Relaxed structures: TiFe2

Biaxial strain was applied to TiFe2 in the (11-20) plane. Positive strain is tensile. The atoms and the rest of the lattice relaxed, so that the only stress is the imposed one.

TiFe2 (P63/mmc), spin-polarized, relaxed in PBEsol (VASP):
{"group": "P6_3/mmc", "cell": {"a": 4.635, "c": 7.627}, "sites": [["Fe", "2a", 0, 0, 0], ["Fe", "6h", 0.1708, 0.3417, 0.75], ["Ti", "4f", "1/3", "2/3", 0.0651]]}

TiFe2 (P63/mmc), -2% biaxial strain in the (11-20) plane, spin-polarized, relaxed in PBEsol (VASP):
{"group": "Cmcm", "cell": {"a": 4.727, "b": 7.867, "c": 7.474}, "sites": [["Fe", "4a", 0, 0, 0], ["Fe", "4c", 0, 0.173, 0.25], ["Fe", "8g", 0.2433, 0.4156, 0.25], ["Ti", "8f", 0, 0.3324, 0.5645]]}

TiFe2 (P63/mmc), -1% biaxial strain in the (11-20) plane, spin-polarized, relaxed in PBEsol (VASP):
{"group": "Cmcm", "cell": {"a": 4.68, "b": 7.947, "c": 7.551}, "sites": [["Fe", "4a", 0, 0, 0], ["Fe", "4c", 0, 0.1719, 0.25], ["Fe", "8g", 0.2435, 0.415, 0.25], ["Ti", "8f", 0, 0.3329, 0.5648]]}

TiFe2 (P63/mmc), +1% biaxial strain in the (11-20) plane, spin-polarized, relaxed in PBEsol (VASP):
{"group": "Cmcm", "cell": {"a": 4.592, "b": 8.108, "c": 7.703}, "sites": [["Fe", "4a", 0, 0, 0], ["Fe", "4c", 0, 0.17, 0.75], ["Fe", "8g", 0.244, 0.4142, 0.75], ["Ti", "8f", 0, 0.3338, 0.0654]]}

TiFe2 (P63/mmc), +2% biaxial strain in the (11-20) plane, spin-polarized, relaxed in PBEsol (VASP):
{"group": "Cmcm", "cell": {"a": 4.552, "b": 8.188, "c": 7.779}, "sites": [["Fe", "4a", 0, 0, 0], ["Fe", "4c", 0, 0.1692, 0.75], ["Fe", "8g", 0.2443, 0.4138, 0.75], ["Ti", "8f", 0, 0.3343, 0.0659]]}

TiFe2 (P63/mmc), +2% biaxial strain in the (11-20) plane, other dimensions held, spin-polarized, relaxed in PBEsol (VASP):
{"group": "Cmcm", "cell": {"a": 4.635, "b": 8.188, "c": 7.779}, "sites": [["Fe", "4a", 0, 0, 0], ["Fe", "4c", 0, 0.1683, 0.75], ["Fe", "8g", 0.2468, 0.4147, 0.75], ["Ti", "8f", 0, 0.3342, 0.0641]]}
